Relaxed structures: In5P4As

One point defect at a time was put into In5P4As: As-on-In antisite (site 2 of 5); In vacancy (site 5 of 5); Cu interstitial. The perfect cell has 30 atoms. Its lattice was held, and the atoms relaxed.

In5P4As (Cm), relaxed in PBEsol (VASP):
{"group": "Cm", "cell": {"a": 7.25, "b": 4.186, "c": 17.259, "beta": 98.05}, "sites": [["As", "2a", 0.3502, 0, 0.0508], ["In", "2a", 0.0992, 0.5, 0.7977], ["In", "2a", 0.2001, 0, 0.6], ["In", "2a", 0.3006, 0.5, 0.4023], ["In", "2a", 0.4016, 0, 0.2046], ["In", "2a", 0.4984, 0.5, 0.9952], ["P", "2a", 0.0497, 0.5, 0.6487], ["P", "2a", 0.1502, 0, 0.451], ["P", "2a", 0.2512, 0.5, 0.2532], ["P", "2a", 0.4488, 0.5, 0.8465]]}

A neutral As-on-In antisite (site 2 of 5) in In5P4As (Cm), 30-atom cell, relaxed in PBEsol (VASP):
30
Lattice="6.2789 -3.6251 0 6.2789 3.6251 0 -2.093 1.2084 17.0892" pbc="T T T"
As 2.093 -1.208 0.872
As 6.294 -1.205 0.862
As 4.191 2.402 0.862
In 2.092 -1.208 3.5
In 6.276 -1.206 3.493
In 4.182 2.418 3.493
P 4.185 -2.416 4.327
P 2.089 1.212 4.327
P 6.274 1.21 4.327
In 4.189 -2.418 6.874
In 2.095 1.21 6.875
In 6.278 1.206 6.875
P 0.004 -0.003 7.706
P 4.184 -0.002 7.71
P 8.373 0.003 7.71
In -0.004 0.003 10.253
In 4.18 0.001 10.256
In 8.367 0.005 10.256
P 2.084 -1.203 11.117
P 6.274 -1.206 11.083
P 4.181 2.419 11.083
As 2.094 -1.209 13.636
In 6.277 -1.21 13.627
In 4.186 2.419 13.627
P 4.184 -2.416 14.469
P 2.091 1.2 14.459
P 6.285 1.214 14.459
In 4.184 -2.416 17.011
In 2.097 1.191 17.002
In 6.296 1.213 17.002

A neutral In vacancy (site 5 of 5) in In5P4As (Cm), 30-atom cell, spin-polarized, relaxed in PBEsol (VASP):
29
Lattice="6.2789 -3.6251 0 6.2789 3.6251 0 -2.093 1.2084 17.0892" pbc="T T T"
In 8.498 -0.073 0.001
In 4.187 0.147 0
In 6.152 3.551 0
As 2.094 -1.207 0.876
As 6.279 -1.21 0.876
As 4.187 2.416 1.359
In 2.091 -1.205 3.567
In 6.275 -1.208 3.567
P 10.461 1.031 4.207
P 2.245 1.3 4.207
P 6.125 1.297 4.206
In 2.103 1.217 6.745
In 6.268 1.215 6.743
In 10.463 1.195 6.745
P 0.004 0.003 7.647
P 4.185 -0.005 7.647
P 8.366 0.003 7.656
In 0.006 0.002 10.205
In 4.187 -0.006 10.205
In 8.369 0.002 10.216
P 2.095 -1.205 11.082
P 6.277 -1.212 11.082
P 4.191 2.414 11.069
In 4.19 2.414 13.644
In 2.094 -1.205 13.653
In 6.276 -1.211 13.653
P 2.096 1.221 14.511
P 6.29 1.202 14.512
P 10.455 1.199 14.511

A neutral Cu interstitial in In5P4As (Cm), 30-atom cell, relaxed in PBEsol (VASP):
31
Lattice="6.2789 -3.6251 0 6.2789 3.6251 0 -2.093 1.2084 17.0892" pbc="T T T"
As 6.282 -1.288 0.817
As 4.186 2.344 0.819
As 8.367 2.336 0.819
In 6.344 -1.324 3.434
In 8.312 2.301 3.437
In 4.189 2.41 3.437
P 4.19 -2.405 4.33
P 2.173 1.084 4.327
P 6.203 1.082 4.33
Cu 4.187 -0.079 5.141
In 6.31 1.149 6.897
In 10.464 1.094 6.897
In 2.059 1.15 6.894
P 4.184 -0.077 7.66
P 8.371 -0.077 7.703
P 6.278 3.547 7.703
In 4.183 -0.076 10.248
In 8.369 -0.078 10.254
In 6.278 3.549 10.254
P 6.277 -1.285 11.052
P 4.185 2.342 11.052
P 8.369 2.338 11.052
In 6.281 -1.287 13.601
In 4.184 2.336 13.6
In 8.374 2.342 13.6
P 2.094 1.13 14.426
P 6.28 1.131 14.416
P 10.465 1.129 14.416
In 6.279 1.13 16.949
In 4.186 4.755 16.949
In 2.092 1.131 16.97
